Cu2HgBr2ClI (P1)

This crystal was built from Cu2HgBr3I (P1) by replacing 33.3% of the Br by Cl in an ordered pattern.

Method
The geometry is from HSE06 (our DFT code, 420 eV cutoff). Values from r2SCAN (our DFT code) and the machine-learned potential PET-OMAD-S follow a separate relaxation.

Computing times, on virtual CPUs of a shared AMD EPYC server
Method | k-points | One run
HSE06 (our DFT code) | 3×3×3 | 1.9 min on 1 CPU
r2SCAN (our DFT code) | 5×5×5 | 2.7 min on 1 CPU
LAK (VASP) | 5×5×5 | not given
HLE17 (VASP) | 5×5×5 | not given
B1WC (VASP) | 3×3×3 | not given
PET-OMAD-S | n/a | under 1 s on 1 CPU
One run is the wall time to compute the 7-atom cell from scratch, at fixed geometry with those k-points, plus any analysis of its bands, orbitals and charges, which differs between methods. Semilocal runs correct the energies, forces and stresses of HSE06 (our DFT code) for a coarse k-mesh, and a single run's time leaves them out.

Spin-orbit coupling is left out of the properties listed below, though the crystal holds Hg and I. The formation energy's elemental references include the Br2 molecule and the I2 molecule. The HSE06 k-mesh is coarse, which can put its gap about 0.05 eV off.

Structure
data_Cu2HgBr2ClI
_symmetry_space_group_name_H-M 'P1'
_symmetry_Int_Tables_number 1
_cell_length_a 5.897
_cell_length_b 6.005
_cell_length_c 7.027
_cell_angle_alpha 112
_cell_angle_beta 113.32
_cell_angle_gamma 92.66
loop_
_atom_site_label
_atom_site_fract_x
_atom_site_fract_y
_atom_site_fract_z
Cu1 0.9994 0.0029 0.0203
Cu2 0.2311 0.7525 0.4805
Cl1 0.8908 0.8536 0.2413
Br1 0.1263 0.6676 0.7623
Br2 0.3514 0.3826 0.2643
I1 0.6422 0.1081 0.7211
Hg1 0.485 0.4772 0.976

Properties
Property | HSE06 | r2SCAN | PET-OMAD-S
Band gap (eV) | 1.75 | 0.52 | n/a
Formation energy (eV/atom) | −0.581 | −0.535 | −0.438
Volume per atom (Å³) | 29.47 | 28.42 | 27.32
Bulk modulus (GPa) | n/a | n/a | 19
Harmonic-mean electron mass (m_e) | n/a | 0.251 | n/a

In HSE06 the gap is direct. The tight-binding model GFN1-xTB disagrees on the band gap, giving 2.40 eV.

Stability
At 0 K, HSE06 finds no imaginary vibration at the zone centre.